Relaxed structures: FePd8

In FePd8, the spins of the Fe atoms were started parallel, alternating in sign from one plane of Fe to the next, or absent. Indices refer to the conventional cell of the ordered crystal (I4/mmm). On the cubic axes of the simpler crystal in which Fe and Pd aren't told apart, (001) is of the type {100}, (110) is of the type {100} and (101) is of the type {311}. The atoms, the lattice and the sizes of the moments relaxed in each state.

FePd8 (I4/mmm), spins ferromagnetic, relaxed in PBEsol (VASP):
{"group": "I4/mmm", "cell": {"a": 8.185, "c": 3.836}, "sites": [["Fe", "2a", 0, 0, 0], ["Pd", "8h", 0.1632, 0.1632, 0.5], ["Pd", "8i", 0, 0.3297, 0]]}

FePd8 (I4/mmm), spins alternating (001) planes, relaxed in r2SCAN (VASP):
{"group": "I4/mmm", "cell": {"a": 8.281, "c": 3.864}, "sites": [["Fe", "2a", 0, 0, 0], ["Pd", "8h", 0.1631, 0.1631, 0.5], ["Pd", "8i", 0, 0.3295, 0]]}

FePd8 (I4/mmm), spins alternating (001) planes, relaxed in PBEsol (VASP):
{"group": "I4/mmm", "cell": {"a": 8.183, "c": 3.836}, "sites": [["Fe", "2a", 0, 0, 0], ["Pd", "8h", 0.1634, 0.1634, 0.5], ["Pd", "8i", 0, 0.3298, 0]]}

FePd8 (started in I4/mmm), spins alternating (110) planes, relaxed in r2SCAN (VASP):
{"group": "Fmmm", "cell": {"a": 3.873, "b": 11.684, "c": 11.715}, "sites": [["Fe", "4a", 0, 0, 0], ["Pd", "8h", 0, 0.1631, 0.5], ["Pd", "8i", 0, 0, 0.337], ["Pd", "16m", 0, 0.1646, 0.1649]]}

FePd8 (started in I4/mmm), spins alternating (110) planes, relaxed in PBEsol (VASP):
{"group": "Fmmm", "cell": {"a": 3.838, "b": 11.558, "c": 11.582}, "sites": [["Fe", "4a", 0, 0, 0], ["Pd", "8h", 0, 0.1633, 0.5], ["Pd", "8i", 0, 0, 0.3367], ["Pd", "16m", 0, 0.1648, 0.165]]}

FePd8 (started in I4/mmm), spins alternating (101) planes, relaxed in r2SCAN (VASP):
{"group": "C2/m", "cell": {"a": 9.133, "b": 8.27, "c": 3.875, "beta": 115.08}, "sites": [["Fe", "2a", 0, 0, 0], ["Pd", "4g", 0, 0.3295, 0], ["Pd", "4i", 0.1704, 0.5, 0.6703], ["Pd", "8j", 0.1633, 0.1634, 0.6634]]}

FePd8 (started in I4/mmm), spins alternating (101) planes, relaxed in PBEsol (VASP):
{"group": "C2/m", "cell": {"a": 9.035, "b": 8.179, "c": 3.842, "beta": 115.15}, "sites": [["Fe", "2a", 0, 0, 0], ["Pd", "4g", 0, 0.3298, 0], ["Pd", "4i", 0.1702, 0.5, 0.6702], ["Pd", "8j", 0.1635, 0.1636, 0.6635]]}

FePd8 (I4/mmm), no spin, relaxed in r2SCAN (VASP):
{"group": "I4/mmm", "cell": {"a": 8.236, "c": 3.845}, "sites": [["Fe", "2a", 0, 0, 0], ["Pd", "8h", 0.1623, 0.1623, 0.5], ["Pd", "8i", 0, 0.3283, 0]]}

FePd8 (I4/mmm), no spin, relaxed in PBEsol (VASP):
{"group": "I4/mmm", "cell": {"a": 8.148, "c": 3.815}, "sites": [["Fe", "2a", 0, 0, 0], ["Pd", "8h", 0.1626, 0.1626, 0.5], ["Pd", "8i", 0, 0.3289, 0]]}
